Relaxed structures: PtAsCu6

In PtAsCu6, one Pt atom in 4 was replaced by Pd, Cd or Hg. All runs used one cell of 32 atoms, in which the atoms and the lattice relaxed.

Pd substituting for Pt in PtAsCu6 (Fm-3m), 1 in 4, relaxed in PBE:
{"group": "Pm-3m", "cell": {"a": 7.485}, "sites": [["As", "1b", 0.5, 0.5, 0.5], ["As", "3d", 0, 0, 0.5], ["Cu", "12i", 0, 0.2502, 0.2502], ["Cu", "12j", 0.2501, 0.2501, 0.5], ["Pd", "1a", 0, 0, 0], ["Pt", "3c", 0, 0.5, 0.5]]}

Cd substituting for Pt in PtAsCu6 (Fm-3m), 1 in 4, relaxed in PBE:
{"group": "Pm-3m", "cell": {"a": 7.518}, "sites": [["As", "1b", 0.5, 0.5, 0.5], ["As", "3d", 0, 0, 0.5], ["Cd", "1a", 0, 0, 0], ["Cu", "12i", 0, 0.2536, 0.2536], ["Cu", "12j", 0.2507, 0.2507, 0.5], ["Pt", "3c", 0, 0.5, 0.5]]}

Hg substituting for Pt in PtAsCu6 (Fm-3m), 1 in 4, relaxed in PBE:
{"group": "Pm-3m", "cell": {"a": 7.524}, "sites": [["As", "1b", 0.5, 0.5, 0.5], ["As", "3d", 0, 0, 0.5], ["Cu", "12i", 0, 0.2544, 0.2544], ["Cu", "12j", 0.2508, 0.2508, 0.5], ["Hg", "1a", 0, 0, 0], ["Pt", "3c", 0, 0.5, 0.5]]}
